Computed properties of BaZrSb6 (C2/m)

The starting structure is that of PmBi3 (I4/mmm), with Bi replaced by Sb and Pm replaced by equal parts of Ba and Zr in one ordered arrangement.

Method
The geometry is from PBE (VASP, 450 eV cutoff) under symmetry constraints. Values from the machine-learned potential PET-MAD-S 1.6 follow a separate relaxation.

Computing times, on virtual CPUs of a shared server
Method | k-points | One run
PBE (VASP) | 10×10×5 | 3.5 min on 12 CPUs
PET-MAD-S 1.6 | n/a | under 1 s on 1 CPU
One run is the wall time to compute the 8-atom cell from scratch, at fixed geometry with those k-points, plus any analysis of its bands, orbitals and charges, which differs between methods.

A machine-learned potential finds that this structure, once disturbed, distorts and gains at least 7 meV per atom. The density of states is a broadened average over interpolated bands, and can be 20% or more from the value at the Fermi level itself.

Properties
Formation energy (eV/atom): PBE gives −0.339, PET-MAD-S 1.6 gives −0.471
Volume per atom (Å³): PBE gives 32.36, PET-MAD-S 1.6 gives 31.90
Density of states at E_F (states/eV per atom): PBE gives 0.31

It has no band gap in PBE, and the states at the Fermi level are mainly Sb p and Zr d.

Stability
At 0 K, PET-MAD-S 1.6 finds it unstable, with imaginary vibration at the zone centre (down to 62i cm⁻¹).

Structure
The crystal is monoclinic, C2/m (No. 12), with a = 15.272 Å, b = 4.305 Å, c = 9.624 Å, β = 125.1°. Its sites are Zr 2c (0, 0, 1/2); Sb 4i (0.2795, 0, 0.165), 4i (0.2392, 0, 0.645), 4i (0.5009, 0, 0.286); Ba 2a (0, 0, 0).